Hexagonal ScHf3Zr2 from first principles

The starting structure is a calculated one, made by putting other elements into a structure from the Materials Project or the Crystallography Open Database and relaxing it with the learned potential PET-OMat.

We optimised the atoms and lattice with plane-wave r2SCAN in our DFT code, keeping the symmetry. For comparison we relaxed it with PBEsol (our DFT code).

Computing times, on virtual CPUs of a shared AMD EPYC server
Method | k-points | One run
r2SCAN (our DFT code) | 7×7×7 | 56 s on 1 CPU
PBEsol (our DFT code) | 7×7×7 | 33 s on 1 CPU
MS2 (GPAW) | 7×7×7 | not given
rMS-RPBEl (VASP) | 7×7×7 | not given
HSE06 (our DFT code) | 6×6×6 | 2 min on 4 CPUs
One run is the wall time to compute the 6-atom cell from scratch, at fixed geometry with those k-points, plus any analysis of its bands, orbitals and charges, which differs between methods.

The plasma energy is the unscreened one, from the bands' slopes on the Fermi surface, which was sampled on a fine grid of its own, and not on the k-mesh. It is not the plasmon's energy, which is shifted by transitions between bands. Among metals that have been measured, Drude fits to optical data mostly come within 10% of such values for simple and noble metals. They are up to about 40% lower for transition metals and their compounds, and lower still for strongly correlated ones. The mean over directions is a root mean square. Spin-orbit coupling can matter with Hf: in tests on metals with 5d elements, it lowered the plasma energy by 5% typically and 17% at most. The resistivity is only the part that phonons cause in a perfect, ordered crystal, by the Boltzmann equation with harmonic phonons and no thermal expansion. In tests, half of 74 compounds measured 1.1 to 2 times r2SCAN's value, or 1.2 to 2.1 times PBEsol's, in part from their defects. A quarter measured more, carbides often several times as much, and a few about a third less than was computed. Spin-orbit coupling is left out, and can matter with Hf: in tests with Ta, W, Re, Ir and Pt, leaving it out put the resistivity 4 to 36% low. The mean over directions is the inverse of the mean conductivity, and is near a polycrystal's value.

The crystal is hexagonal (P-62m). Its primitive cell in JSON:
{"lattice_angstrom": [[5.5905, 0.0, 0.0], [-2.7952, 4.8415, 0.0], [0.0, 0.0, 5.08]], "species": ["Sc", "Zr", "Zr", "Hf", "Hf", "Hf"], "fractional": [[0.0, 0.0, 0.0], [0.3333, 0.6667, 0.0], [0.6667, 0.3333, 0.0], [0.3369, 0.0, 0.5], [0.6631, 0.6631, 0.5], [0.0, 0.3369, 0.5]]}

Property | Method and value
Formation energy (eV/atom) | r2SCAN gives −0.014, PBEsol gives −0.019
Volume per atom (Å³) | r2SCAN gives 22.92, PBEsol gives 22.02
Resistivity from phonons at 300 K (mean over directions), in μΩ cm | r2SCAN gives 41.6, PBEsol gives 39.4
Drude plasma energy (mean over directions), in eV | r2SCAN gives 3.16, PBEsol gives 3.22

It has no band gap in r2SCAN, and the states at the Fermi level are mainly Hf d and Zr d. It has none in HSE06 either.

At 0 K, r2SCAN finds no imaginary vibration in a supercell of 48 atoms.